Relaxed structures: EuF3

The amount of Ti in EuF3 was varied, by putting it in place of one Eu atom in cells of 32 and 16 atoms. In each cell the atoms and the lattice relaxed.

Ti substituting for Eu in EuF3 (Pnma), 12.5% Ti, spin-polarized, relaxed in PBEsol:
32
Lattice="-6.2512 0 -4.5031 6.3917 0 -4.6948 0.0703 -6.9284 -4.5989" pbc="T T T"
F -0.137 -5.196 -10.854
F 1.226 -2.984 -9.819
F -3.529 -5.196 -9.654
F 3.26 -5.196 -9.636
Eu -0.66 -1.711 -9.447
Eu 0.984 -5.196 -9.007
F 5.791 -6.368 -8.651
F -0.897 -6.487 -8.488
F -0.897 -3.906 -8.488
F 2.222 -6.495 -7.572
F -4.348 -6.371 -7.584
F -4.348 -4.021 -7.584
F 2.222 -3.898 -7.572
Eu 4.146 -5.196 -7.336
F 0.192 -1.768 -7.306
Eu -2.286 -5.196 -7.142
Eu 2.395 -1.767 -6.737
Eu -3.926 -1.697 -6.642
F 4.31 -3.067 -6.376
F -2.012 -0.397 -6.28
F 4.213 -0.374 -6.325
F -2.108 -3.091 -6.229
F 0.067 -5.196 -6.14
F 1.187 -3.178 -5.244
F 1.156 -0.481 -5.22
F -5.134 -0.286 -5.149
Eu -0.731 -1.754 -4.848
Ti 0.959 -5.196 -4.487
F 3.427 -1.739 -4.181
F -2.894 -1.725 -4.085
F -0.6 -4.025 -3.956
F 0.121 -1.696 -2.707

Ti substituting for Eu in EuF3 (Pnma), 25% Ti, spin-polarized, relaxed in PBEsol:
16
Lattice="-0.1088 0 4.685 6.1508 0 -0.1509 0 6.8678 0" pbc="T T T"
Ti 0.866 1.717 0.127
F 3.3 5.151 0.462
F 5.49 0.555 0.579
F 5.49 2.879 0.579
F 1.784 0.541 1.469
F 1.784 2.892 1.469
F 6.09 5.151 1.809
Eu 3.849 1.717 1.902
Eu 2.14 5.151 2.455
F 3.952 3.756 2.92
F 3.952 6.546 2.92
F 5.969 1.717 3.072
F 0.996 3.737 3.99
F 0.996 6.564 3.99
F 2.524 1.717 4.103
Eu 5.305 5.151 4.277
